Relaxed structures: Ag3AuSe2

In Ag3AuSe2, one Au atom in 4 was replaced by Mg, Hg or Pb. All runs used one cell of 24 atoms, in which the atoms and the lattice relaxed.

Mg substituting for Au in Ag3AuSe2 (I4132), 1 in 4, relaxed in r2SCAN:
{"group": "R32", "cell": {"a": 14.106, "c": 8.879}, "sites": [["Ag", "18f", 0.0368, 0.2111, 0.3394], ["Ag", "18f", 0.0485, 0.8364, 0.819], ["Au", "9d", 0, 0.2366, 0], ["Mg", "3a", 0, 0, 0], ["Se", "6c", 0, 0, 0.2817], ["Se", "18f", 0.0032, 0.5212, 0.2299]]}

Mg substituting for Au in Ag3AuSe2 (I4132), 1 in 4, relaxed in PBEsol:
{"group": "R32", "cell": {"a": 13.875, "c": 8.645}, "sites": [["Ag", "18f", 0.0373, 0.211, 0.3341], ["Ag", "18f", 0.0458, 0.8369, 0.8285], ["Au", "9d", 0, 0.2416, 0], ["Mg", "3a", 0, 0, 0], ["Se", "6c", 0, 0, 0.2922], ["Se", "18f", 0.0091, 0.5263, 0.2312]]}

Hg substituting for Au in Ag3AuSe2 (I4132), 1 in 4, relaxed in r2SCAN:
{"group": "R32", "cell": {"a": 14.188, "c": 8.697}, "sites": [["Ag", "18f", 0.0393, 0.2105, 0.3339], ["Ag", "18f", 0.0432, 0.8381, 0.8269], ["Au", "9d", 0, 0.2457, 0], ["Hg", "3a", 0, 0, 0], ["Se", "6c", 0, 0, 0.3244], ["Se", "18f", 0.007, 0.5225, 0.2364]]}

Hg substituting for Au in Ag3AuSe2 (I4132), 1 in 4, relaxed in PBEsol:
{"group": "R32", "cell": {"a": 13.907, "c": 8.557}, "sites": [["Ag", "18f", 0.04, 0.2109, 0.3306], ["Ag", "18f", 0.0432, 0.8386, 0.8308], ["Au", "9d", 0, 0.2482, 0], ["Hg", "3a", 0, 0, 0], ["Se", "6c", 0, 0, 0.3308], ["Se", "18f", 0.0107, 0.5269, 0.2354]]}

Pb substituting for Au in Ag3AuSe2 (I4132), 1 in 4, relaxed in r2SCAN:
{"group": "R32", "cell": {"a": 13.604, "c": 9.791}, "sites": [["Ag", "18f", 0.0459, 0.2148, 0.361], ["Ag", "18f", 0.0622, 0.8422, 0.7838], ["Au", "9d", 0, 0.2264, 0], ["Pb", "3a", 0, 0, 0], ["Se", "6c", 0, 0, 0.311], ["Se", "18f", 0.0105, 0.5288, 0.7805]]}

Pb substituting for Au in Ag3AuSe2 (I4132), 1 in 4, relaxed in PBEsol:
{"group": "R32", "cell": {"a": 13.455, "c": 9.429}, "sites": [["Ag", "18f", 0.0433, 0.2149, 0.3539], ["Ag", "18f", 0.0601, 0.8436, 0.7937], ["Au", "9d", 0, 0.2321, 0], ["Pb", "3a", 0, 0, 0], ["Se", "6c", 0, 0, 0.3215], ["Se", "18f", 0.0055, 0.5284, 0.7795]]}
